Crystal record: K2LaAgI6 (P-3m1)

K2LaAgI6 was modelled from Cs2LaAgI6 (P-3m1) by replacing Cs by K.

Method
The geometry is from r2SCAN (500 eV cutoff) under symmetry constraints. Values from the hybrid HSE06 and PBEsol follow a separate relaxation.

Computing times, on virtual CPUs of a shared AMD EPYC server
Method | k-points | One run
r2SCAN | 3×3×4 | 53 s on 1 CPU
PBEsol | 3×3×4 | 27 s on 1 CPU
DSH | 2×2×2 | 1.9 min on 1 CPU
HSE06 | 2×2×2 | 50 s on 1 CPU
One run is the wall time to compute the 10-atom cell from scratch, at fixed geometry with those k-points, plus any analysis of its bands, orbitals and charges, which differs between methods. One run of DSH leaves out the run for its permittivity. Semilocal runs correct the energies, forces and stresses of HSE06 for a coarse k-mesh, and a single run's time leaves them out.

A machine-learned potential finds that this structure, once disturbed, distorts and gains at least 37 meV per atom. Spin-orbit coupling is left out of the properties listed below, though the crystal holds I. The formation energy's elemental references include the I2 molecule. The HSE06 k-mesh is coarse, which can put its gap about 0.05 eV off.

Structure
The crystal is trigonal (P-3m1). Its primitive cell in POSCAR format:
K2LaAgI6
1.0
8.4675 0 0
-4.2338 7.3331 0
0 0 7.302
Ag I K La
1 6 2 1
Direct
0 0 0
0.1718 0.8282 0.7602
0.8282 0.1718 0.2398
0.1718 0.3437 0.7602
0.8282 0.6563 0.2398
0.6563 0.8282 0.7602
0.3437 0.1718 0.2398
0.3333 0.6667 0.16
0.6667 0.3333 0.84
0 0 0.5

Properties
Band gap (eV): r2SCAN gives 2.83, HSE06 gives 3.58, PBEsol gives 2.27
Formation energy (eV/atom): r2SCAN gives −1.532, HSE06 gives −1.447, PBEsol gives −1.366
Volume per atom (Å³): r2SCAN gives 45.34, HSE06 gives 46.22, PBEsol gives 42.25
Harmonic-mean electron mass (m_e): r2SCAN gives 1.526, HSE06 gives 0.682, PBEsol gives 0.765
Harmonic-mean hole mass (m_e): r2SCAN gives 1.30, PBEsol gives 1.03

In r2SCAN the gap is indirect; the valence edge is mainly I p; the conduction edge is mainly La f. The hybrid DSH in a DFT program disagrees on the band gap, giving 4.75 eV.

Stability
At 0 K, r2SCAN finds it unstable, with imaginary vibration at the zone centre (down to 31i cm⁻¹).